Relaxed structures: Ca2PF

In Ca2PF, every P atom was replaced by As or Sb. Each began in the structure of Ca2PF, and the atoms and the lattice relaxed within its symmetry.

Ca2PF (Pmmn), relaxed in r2SCAN (our DFT code):
{"group": "Pmmn", "origin": 2, "cell": {"a": 3.885, "b": 4.277, "c": 10.207}, "sites": [["Ca", "2a", 0.25, 0.25, 0.8888], ["Ca", "2b", 0.25, 0.75, 0.6146], ["F", "2a", 0.25, 0.25, 0.5291], ["P", "2a", 0.25, 0.25, 0.1772]]}

Ca2PF (Pmmn), relaxed in PBEsol (our DFT code):
{"group": "Pmmn", "origin": 2, "cell": {"a": 3.847, "b": 4.237, "c": 10.166}, "sites": [["Ca", "2a", 0.25, 0.25, 0.8894], ["Ca", "2b", 0.25, 0.75, 0.6154], ["F", "2a", 0.25, 0.25, 0.5284], ["P", "2a", 0.25, 0.25, 0.1765]]}

Ca2PF (Pmmn), relaxed in WC (SIESTA):
{"group": "Pmmn", "origin": 2, "cell": {"a": 3.854, "b": 4.232, "c": 10.195}, "sites": [["Ca", "2a", 0.25, 0.25, 0.8896], ["Ca", "2b", 0.25, 0.75, 0.6147], ["F", "2a", 0.25, 0.25, 0.5269], ["P", "2a", 0.25, 0.25, 0.1773]]}

Ca2AsF (Pmmn), relaxed in PBEsol (our DFT code):
{"group": "Pmmn", "origin": 2, "cell": {"a": 3.941, "b": 4.291, "c": 10.315}, "sites": [["As", "2a", 0.25, 0.25, 0.1792], ["Ca", "2a", 0.25, 0.25, 0.8886], ["Ca", "2b", 0.25, 0.75, 0.6102], ["F", "2a", 0.25, 0.25, 0.5269]]}

Ca2AsF (Pmmn), relaxed in WC (SIESTA):
{"group": "Pmmn", "origin": 2, "cell": {"a": 3.948, "b": 4.287, "c": 10.329}, "sites": [["As", "2a", 0.25, 0.25, 0.1799], ["Ca", "2a", 0.25, 0.25, 0.8889], ["Ca", "2b", 0.25, 0.75, 0.6097], ["F", "2a", 0.25, 0.25, 0.5259]]}

Ca2SbF (Pmmn), relaxed in PBEsol (our DFT code):
{"group": "Pmmn", "origin": 2, "cell": {"a": 4.189, "b": 4.441, "c": 10.627}, "sites": [["Ca", "2a", 0.25, 0.25, 0.8862], ["Ca", "2b", 0.25, 0.75, 0.5963], ["F", "2a", 0.25, 0.25, 0.5258], ["Sb", "2a", 0.25, 0.25, 0.1866]]}

Ca2SbF (Pmmn), relaxed in WC (SIESTA):
{"group": "Pmmn", "origin": 2, "cell": {"a": 4.192, "b": 4.443, "c": 10.639}, "sites": [["Ca", "2a", 0.25, 0.25, 0.8865], ["Ca", "2b", 0.25, 0.75, 0.5956], ["F", "2a", 0.25, 0.25, 0.525], ["Sb", "2a", 0.25, 0.25, 0.187]]}

Ca2AsF (Pmmn), held on the lattice of Ca2PF, relaxed in r2SCAN (our DFT code):
{"group": "Pmmn", "origin": 2, "cell": {"a": 3.885, "b": 4.277, "c": 10.209}, "sites": [["As", "2a", 0.25, 0.25, 0.1794], ["Ca", "2a", 0.25, 0.25, 0.8873], ["Ca", "2b", 0.25, 0.75, 0.61], ["F", "2a", 0.25, 0.25, 0.5289]]}

Ca2AsF (Pmmn), held on the lattice of Ca2PF, relaxed in PBEsol (our DFT code):
{"group": "Pmmn", "origin": 2, "cell": {"a": 3.847, "b": 4.237, "c": 10.167}, "sites": [["As", "2a", 0.25, 0.25, 0.1787], ["Ca", "2a", 0.25, 0.25, 0.8879], ["Ca", "2b", 0.25, 0.75, 0.6107], ["F", "2a", 0.25, 0.25, 0.5281]]}

Ca2AsF (Pmmn), held on the lattice of Ca2PF, relaxed in WC (SIESTA):
{"group": "Pmmn", "origin": 2, "cell": {"a": 3.854, "b": 4.232, "c": 10.195}, "sites": [["As", "2a", 0.25, 0.25, 0.1791], ["Ca", "2a", 0.25, 0.25, 0.8884], ["Ca", "2b", 0.25, 0.75, 0.6104], ["F", "2a", 0.25, 0.25, 0.5267]]}
